Cubic Rb2LuAgI6 from first principles

This crystal was modelled from K2YCuI6 (Fm-3m) by replacing Y by Lu, then replacing Cu by Ag, then replacing K by Rb.

PBEsol: plane-wave DFT (VASP), gave the structure
PBE0@PBE: hybrid DFT (GPAW), at the PBEsol geometry
PET-OMAD-S+D3(BJ): machine-learned potential, relaxed for itself

Computing times, on virtual CPUs of a shared server
Method | k-points | One run
PBEsol (VASP) | 4×4×4 | not given
r2SCAN (VASP) | 4×4×4 | not given
PBE0@PBE (GPAW) | 2×2×2 | 67 s on 4 CPUs
PET-OMAD-S+D3(BJ) | n/a | under 1 s on 1 CPU
One run is the wall time to compute the 10-atom cell from scratch, at fixed geometry with those k-points, plus any analysis of its bands, orbitals and charges, which differs between methods.

A machine-learned potential finds that this structure, once disturbed, distorts and gains at least 20 meV per atom. Spin-orbit coupling is left out of the properties listed below, though the crystal holds I. The formation energy's elemental references include the I2 molecule.

data_Rb2LuAgI6
_symmetry_space_group_name_H-M 'Fm-3m'
_symmetry_Int_Tables_number 225
_cell_length_a 11.744
_cell_length_b 11.744
_cell_length_c 11.744
_cell_angle_alpha 90
_cell_angle_beta 90
_cell_angle_gamma 90
loop_
_atom_site_label
_atom_site_fract_x
_atom_site_fract_y
_atom_site_fract_z
Rb1 0.25 0.25 0.25
Ag1 0 0 0
Lu1 0 0 0.5
I1 0 0 0.2507

Lu has 6 I at 2.93 Å; Ag has 6 I at 2.94 Å.

Property | Method and value
Band gap (eV) | PBEsol gives 2.02, PBE0@PBE gives 3.95
Formation energy (eV/atom) | PBEsol gives −1.333, PET-OMAD-S+D3(BJ) gives −1.353
Volume per atom (Å³) | PBEsol gives 40.50, PET-OMAD-S+D3(BJ) gives 38.54
Bulk modulus (GPa) | PET-OMAD-S+D3(BJ) gives 24
Harmonic-mean electron mass (m_e) | PBEsol gives 0.218
Harmonic-mean hole mass (m_e) | PBEsol gives 0.47

In PBEsol the gap is indirect; the valence edge is mainly I p and Ag d.

At 0 K, PBEsol finds it unstable, with imaginary vibration at the zone centre (down to 29i cm⁻¹).